Relaxed structures: Sc5GaN6

One point defect at a time was put into Sc5GaN6: Sc vacancy (site 1 of 3); Sc vacancy (site 2 of 3). The perfect cell has 48 atoms. Its lattice was held, and the atoms relaxed.

Sc5GaN6 (Pmmm), relaxed in r2SCAN:
{"group": "Pmmm", "cell": {"a": 3.151, "b": 4.485, "c": 9.407}, "sites": [["Ga", "1a", 0, 0, 0], ["N", "1d", 0.5, 0, 0.5], ["N", "1e", 0, 0.5, 0], ["N", "2r", 0, 0.5, 0.3315], ["N", "2s", 0.5, 0, 0.1597], ["Sc", "1h", 0.5, 0.5, 0.5], ["Sc", "2q", 0, 0, 0.3298], ["Sc", "2t", 0.5, 0.5, 0.1621]]}

Sc5GaN6 (Pmmm), relaxed in r2SCAN+D3(BJ)-ATM:
{"group": "Pmmm", "cell": {"a": 3.144, "b": 4.474, "c": 9.384}, "sites": [["Ga", "1a", 0, 0, 0], ["N", "1d", 0.5, 0, 0.5], ["N", "1e", 0, 0.5, 0], ["N", "2r", 0, 0.5, 0.3315], ["N", "2s", 0.5, 0, 0.1597], ["Sc", "1h", 0.5, 0.5, 0.5], ["Sc", "2q", 0, 0, 0.3298], ["Sc", "2t", 0.5, 0.5, 0.1622]]}

A neutral Sc vacancy (site 1 of 3) in Sc5GaN6 (Pmmm), 48-atom cell, spin-polarized, relaxed in r2SCAN:
{"group": "Fmm2", "cell": {"a": 8.971, "b": 12.605, "c": 18.814}, "sites": [["Ga", "4a", 0, 0, 0.4947], ["Ga", "4a", 0, 0, 0.9984], ["Ga", "8c", 0, 0.2466, 0.9996], ["N", "8b", 0.25, 0.25, 0.0003], ["N", "8b", 0.25, 0.25, 0.1649], ["N", "8b", 0.25, 0.25, 0.3342], ["N", "8c", 0, 0.1237, 0.5825], ["N", "8c", 0, 0.1241, 0.0783], ["N", "8c", 0, 0.1244, 0.9208], ["N", "8c", 0, 0.125, 0.7499], ["N", "8c", 0, 0.1336, 0.2449], ["N", "8c", 0, 0.1338, 0.427], ["N", "8d", 0.2362, 0, 0.8342], ["N", "8d", 0.2467, 0, 0.4995], ["N", "8d", 0.2478, 0, 0.1665], ["Sc", "4a", 0, 0, 0.1681], ["Sc", "4a", 0, 0, 0.6658], ["Sc", "4a", 0, 0, 0.8353], ["Sc", "8c", 0, 0.2466, 0.3345], ["Sc", "8c", 0, 0.2481, 0.6648], ["Sc", "16e", 0.2434, 0.1231, 0.4175], ["Sc", "16e", 0.2448, 0.1235, 0.2513], ["Sc", "16e", 0.2493, 0.1251, 0.5809]]}

A neutral Sc vacancy (site 1 of 3) in Sc5GaN6 (Pmmm), 48-atom cell, spin-polarized, relaxed in PBEsol:
{"group": "Fmm2", "cell": {"a": 8.916, "b": 12.539, "c": 18.7}, "sites": [["Ga", "4a", 0, 0, 0.4944], ["Ga", "4a", 0, 0, 0.9984], ["Ga", "8c", 0, 0.2471, 0.9999], ["N", "8b", 0.25, 0.25, 0.0002], ["N", "8b", 0.25, 0.25, 0.1649], ["N", "8b", 0.25, 0.25, 0.3342], ["N", "8c", 0, 0.1237, 0.5828], ["N", "8c", 0, 0.124, 0.0791], ["N", "8c", 0, 0.1247, 0.9202], ["N", "8c", 0, 0.125, 0.7499], ["N", "8c", 0, 0.1336, 0.4263], ["N", "8c", 0, 0.1336, 0.2451], ["N", "8d", 0.2365, 0, 0.8342], ["N", "8d", 0.2476, 0, 0.4995], ["N", "8d", 0.248, 0, 0.1665], ["Sc", "4a", 0, 0, 0.168], ["Sc", "4a", 0, 0, 0.6657], ["Sc", "4a", 0, 0, 0.8351], ["Sc", "8c", 0, 0.2468, 0.3346], ["Sc", "8c", 0, 0.2482, 0.6649], ["Sc", "16e", 0.2437, 0.123, 0.4173], ["Sc", "16e", 0.245, 0.1235, 0.2513], ["Sc", "16e", 0.2495, 0.1251, 0.5811]]}

A neutral Sc vacancy (site 1 of 3) in Sc5GaN6 (Pmmm), 48-atom cell, spin-polarized, relaxed in r2SCAN+D3(BJ)-ATM:
{"group": "Fmm2", "cell": {"a": 8.948, "b": 12.575, "c": 18.768}, "sites": [["Ga", "4a", 0, 0, 0.4947], ["Ga", "4a", 0, 0, 0.9984], ["Ga", "8c", 0, 0.2468, 0.9997], ["N", "8b", 0.25, 0.25, 0.0003], ["N", "8b", 0.25, 0.25, 0.1649], ["N", "8b", 0.25, 0.25, 0.3343], ["N", "8c", 0, 0.1238, 0.5824], ["N", "8c", 0, 0.1241, 0.0784], ["N", "8c", 0, 0.1245, 0.9208], ["N", "8c", 0, 0.125, 0.7499], ["N", "8c", 0, 0.1334, 0.245], ["N", "8c", 0, 0.1335, 0.4268], ["N", "8d", 0.2365, 0, 0.8342], ["N", "8d", 0.2471, 0, 0.4995], ["N", "8d", 0.2479, 0, 0.1664], ["Sc", "4a", 0, 0, 0.1682], ["Sc", "4a", 0, 0, 0.6657], ["Sc", "4a", 0, 0, 0.8353], ["Sc", "8c", 0, 0.2466, 0.3346], ["Sc", "8c", 0, 0.2482, 0.6648], ["Sc", "16e", 0.2434, 0.1231, 0.4175], ["Sc", "16e", 0.2448, 0.1235, 0.2513], ["Sc", "16e", 0.2494, 0.1251, 0.5809]]}

A neutral Sc vacancy (site 2 of 3) in Sc5GaN6 (Pmmm), 48-atom cell, spin-polarized, relaxed in r2SCAN:
{"group": "Fmm2", "cell": {"a": 8.971, "b": 12.605, "c": 18.814}, "sites": [["Ga", "16e", 0.2403, 0.1221, 0.373], ["N", "8b", 0.25, 0.25, 0.1245], ["N", "8b", 0.25, 0.25, 0.295], ["N", "8b", 0.25, 0.25, 0.4563], ["N", "8c", 0, 0.1238, 0.0403], ["N", "8c", 0, 0.1239, 0.7092], ["N", "8c", 0, 0.1244, 0.875], ["N", "8c", 0, 0.1244, 0.5411], ["N", "8c", 0, 0.1325, 0.3784], ["N", "8c", 0, 0.1329, 0.2042], ["N", "8d", 0.2409, 0, 0.7971], ["N", "8d", 0.2478, 0, 0.4546], ["N", "8d", 0.2487, 0, 0.1259], ["Sc", "4a", 0, 0, 0.1283], ["Sc", "4a", 0, 0, 0.4494], ["Sc", "4a", 0, 0, 0.6254], ["Sc", "4a", 0, 0, 0.794], ["Sc", "4a", 0, 0, 0.9554], ["Sc", "8c", 0, 0.2469, 0.294], ["Sc", "8c", 0, 0.2471, 0.9565], ["Sc", "8c", 0, 0.248, 0.6251], ["Sc", "16e", 0.2441, 0.1235, 0.2119], ["Sc", "16e", 0.2492, 0.125, 0.5399]]}

A neutral Sc vacancy (site 2 of 3) in Sc5GaN6 (Pmmm), 48-atom cell, spin-polarized, relaxed in PBEsol:
{"group": "Fmm2", "cell": {"a": 8.916, "b": 12.539, "c": 18.7}, "sites": [["Ga", "16e", 0.2407, 0.1221, 0.3729], ["N", "8b", 0.25, 0.25, 0.1243], ["N", "8b", 0.25, 0.25, 0.2944], ["N", "8b", 0.25, 0.25, 0.4568], ["N", "8c", 0, 0.1237, 0.0404], ["N", "8c", 0, 0.124, 0.709], ["N", "8c", 0, 0.1243, 0.5411], ["N", "8c", 0, 0.1245, 0.875], ["N", "8c", 0, 0.1326, 0.3785], ["N", "8c", 0, 0.133, 0.2041], ["N", "8d", 0.2412, 0, 0.7961], ["N", "8d", 0.2479, 0, 0.4552], ["N", "8d", 0.2487, 0, 0.1259], ["Sc", "4a", 0, 0, 0.1283], ["Sc", "4a", 0, 0, 0.4496], ["Sc", "4a", 0, 0, 0.6253], ["Sc", "4a", 0, 0, 0.7939], ["Sc", "4a", 0, 0, 0.9558], ["Sc", "8c", 0, 0.2469, 0.2939], ["Sc", "8c", 0, 0.2472, 0.9567], ["Sc", "8c", 0, 0.248, 0.6252], ["Sc", "16e", 0.2444, 0.1233, 0.212], ["Sc", "16e", 0.2493, 0.125, 0.54]]}

A neutral Sc vacancy (site 2 of 3) in Sc5GaN6 (Pmmm), 48-atom cell, spin-polarized, relaxed in r2SCAN+D3(BJ)-ATM:
{"group": "Fmm2", "cell": {"a": 8.948, "b": 12.575, "c": 18.768}, "sites": [["Ga", "16e", 0.2405, 0.1222, 0.3731], ["N", "8b", 0.25, 0.25, 0.1245], ["N", "8b", 0.25, 0.25, 0.295], ["N", "8b", 0.25, 0.25, 0.4562], ["N", "8c", 0, 0.1239, 0.0403], ["N", "8c", 0, 0.1239, 0.7092], ["N", "8c", 0, 0.1244, 0.541], ["N", "8c", 0, 0.1245, 0.875], ["N", "8c", 0, 0.1322, 0.3783], ["N", "8c", 0, 0.1327, 0.2043], ["N", "8d", 0.2411, 0, 0.7971], ["N", "8d", 0.2479, 0, 0.4547], ["N", "8d", 0.2488, 0, 0.1259], ["Sc", "4a", 0, 0, 0.1283], ["Sc", "4a", 0, 0, 0.4494], ["Sc", "4a", 0, 0, 0.6254], ["Sc", "4a", 0, 0, 0.794], ["Sc", "4a", 0, 0, 0.9555], ["Sc", "8c", 0, 0.2468, 0.294], ["Sc", "8c", 0, 0.2472, 0.9565], ["Sc", "8c", 0, 0.2481, 0.6251], ["Sc", "16e", 0.2441, 0.1235, 0.2119], ["Sc", "16e", 0.2492, 0.1249, 0.5398]]}
